Relaxed structures: TiWN

In TiWN, every W atom was replaced by Nb, Mo or Ta. Each began in the structure of TiWN, and the atoms and the lattice relaxed within its symmetry.

TiWN (P3m1), relaxed in RPBE (VASP):
{"group": "P3m1", "cell": {"a": 3.021, "c": 4.732}, "sites": [["N", "1a", 0, 0, 0.5065], ["Ti", "1b", "1/3", "2/3", 0.7498], ["W", "1c", "2/3", "1/3", 0.2437]]}

TiNbN (P3m1), relaxed in RPBE (VASP):
{"group": "P3m1", "cell": {"a": 3.067, "c": 4.893}, "sites": [["N", "1a", 0, 0, 0.5106], ["Nb", "1c", "2/3", "1/3", 0.245], ["Ti", "1b", "1/3", "2/3", 0.7444]]}

TiNbN (P3m1), relaxed in r2SCAN (our DFT code):
{"group": "P3m1", "cell": {"a": 3.037, "c": 4.864}, "sites": [["N", "1a", 0, 0, 0.5124], ["Nb", "1c", "2/3", "1/3", 0.2431], ["Ti", "1b", "1/3", "2/3", 0.7445]]}

TiNbN (P3m1), relaxed in PBE (SIESTA):
{"group": "P3m1", "cell": {"a": 3.053, "c": 4.875}, "sites": [["N", "1a", 0, 0, 0.5117], ["Nb", "1c", "2/3", "1/3", 0.2438], ["Ti", "1b", "1/3", "2/3", 0.7445]]}

TiMoN (P3m1), relaxed in RPBE (VASP):
{"group": "P3m1", "cell": {"a": 3.037, "c": 4.698}, "sites": [["Mo", "1c", "2/3", "1/3", 0.2487], ["N", "1a", 0, 0, 0.506], ["Ti", "1b", "1/3", "2/3", 0.7453]]}

TiTaN (P3m1), relaxed in RPBE (VASP):
{"group": "P3m1", "cell": {"a": 3.06, "c": 4.876}, "sites": [["N", "1a", 0, 0, 0.5088], ["Ta", "1c", "2/3", "1/3", 0.2427], ["Ti", "1b", "1/3", "2/3", 0.7485]]}

TiTaN (P3m1), relaxed in PBE (SIESTA):
{"group": "P3m1", "cell": {"a": 3.043, "c": 4.854}, "sites": [["N", "1a", 0, 0, 0.5091], ["Ta", "1c", "2/3", "1/3", 0.242], ["Ti", "1b", "1/3", "2/3", 0.7489]]}

TiTaN (P3m1), held on the lattice of TiWN, relaxed in PBEsol (our DFT code):
{"group": "P3m1", "cell": {"a": 2.979, "c": 4.652}, "sites": [["N", "1a", 0, 0, 0.5101], ["Ta", "1c", "2/3", "1/3", 0.2406], ["Ti", "1b", "1/3", "2/3", 0.7493]]}

TiTaN (P3m1), held on the lattice of TiWN, relaxed in RPBE (VASP):
{"group": "P3m1", "cell": {"a": 3.021, "c": 4.732}, "sites": [["N", "1a", 0, 0, 0.5096], ["Ta", "1c", "2/3", "1/3", 0.2399], ["Ti", "1b", "1/3", "2/3", 0.7505]]}

TiTaN (P3m1), held on the lattice of TiWN, relaxed in r2SCAN (our DFT code):
{"group": "P3m1", "cell": {"a": 2.984, "c": 4.702}, "sites": [["N", "1a", 0, 0, 0.5099], ["Ta", "1c", "2/3", "1/3", 0.2391], ["Ti", "1b", "1/3", "2/3", 0.751]]}

TiTaN (P3m1), held on the lattice of TiWN, relaxed in PBE (SIESTA):
{"group": "P3m1", "cell": {"a": 3.007, "c": 4.716}, "sites": [["N", "1a", 0, 0, 0.5097], ["Ta", "1c", "2/3", "1/3", 0.2395], ["Ti", "1b", "1/3", "2/3", 0.7509]]}
